Relaxed structures: Ru3Ir

Films of Ru3Ir with (100) faces were cut to different thicknesses. Each has the bulk's composition, and bare surfaces. Indices refer to the conventional cell of the ordered crystal (Imm2). On the hexagonal axes of the simpler crystal in which Ru and Ir aren't told apart, (100) is of the type {11-20}. The in-plane lattice was held at the bulk's, and all atoms relaxed.

The (100) surface of Ru3Ir (Imm2), 4.0 Å film, relaxed in PBEsol (VASP):
12
Lattice="8.5443 0 0 0 4.68 0 0 0 15.6998" pbc="T T F"
Ru 2.119 0.623 6.625
Ru 6.425 0.623 6.625
Ir 4.272 4.026 6.587
Ru 0 4.079 6.64
Ru 4.272 1.668 7.85
Ir 0 1.767 7.85
Ru 2.18 2.972 7.85
Ru 6.364 2.972 7.85
Ru 2.119 0.623 9.075
Ru 6.425 0.623 9.075
Ir 4.272 4.026 9.112
Ru 0 4.079 9.06

The (100) surface of Ru3Ir (Imm2), 5.4 Å film, relaxed in PBEsol (VASP):
16
Lattice="8.5443 0 0 0 4.68 0 0 0 17.0496" pbc="T T F"
Ru 2.118 0.667 6.625
Ru 6.426 0.667 6.625
Ir 4.272 4 6.603
Ru 0 3.993 6.65
Ru 4.272 1.639 7.834
Ir 0 1.659 7.827
Ru 2.156 3.047 7.854
Ru 6.388 3.047 7.854
Ru 2.116 0.707 9.196
Ru 6.428 0.707 9.196
Ru 0 3.979 9.216
Ir 4.272 3.999 9.223
Ir 0 1.66 10.446
Ru 4.272 1.653 10.399
Ru 2.154 3.007 10.425
Ru 6.39 3.007 10.425

The (100) surface of Ru3Ir (Imm2), 6.7 Å film, relaxed in PBEsol (VASP):
20
Lattice="8.5443 0 0 0 4.68 0 0 0 18.3995" pbc="T T F"
Ru 2.128 0.723 6.619
Ru 6.417 0.723 6.619
Ir 4.272 3.938 6.621
Ru 0 3.965 6.63
Ir 0 1.637 7.831
Ru 4.272 1.606 7.842
Ru 2.14 3.054 7.843
Ru 6.404 3.054 7.843
Ru 2.122 0.769 9.2
Ru 6.423 0.769 9.2
Ru 0 3.946 9.2
Ir 4.272 3.914 9.2
Ir 0 1.637 10.569
Ru 4.272 1.606 10.558
Ru 2.14 3.054 10.557
Ru 6.404 3.054 10.557
Ru 2.128 0.723 11.78
Ru 6.417 0.723 11.78
Ir 4.272 3.938 11.778
Ru 0 3.965 11.769

The (100) surface of Ru3Ir (Imm2), 8.1 Å film, relaxed in PBEsol (VASP):
24
Lattice="8.5443 0 0 0 4.68 0 0 0 19.7494" pbc="T T F"
Ru 2.124 0.732 6.606
Ru 6.42 0.732 6.606
Ru 0 3.95 6.625
Ir 4.272 3.942 6.608
Ru 4.272 1.617 7.84
Ru 2.138 3.056 7.842
Ru 6.406 3.056 7.842
Ir 0 1.638 7.863
Ru 2.137 0.764 9.187
Ru 6.407 0.764 9.187
Ru 0 3.916 9.187
Ir 4.272 3.913 9.188
Ir 0 1.573 10.561
Ru 4.272 1.576 10.562
Ru 2.135 3.104 10.562
Ru 6.409 3.104 10.562
Ru 2.134 0.716 11.907
Ru 6.411 0.716 11.907
Ru 0 3.957 11.909
Ir 4.272 3.978 11.886
Ir 0 1.602 13.141
Ru 4.272 1.61 13.124
Ru 2.148 3.072 13.143
Ru 6.396 3.072 13.143
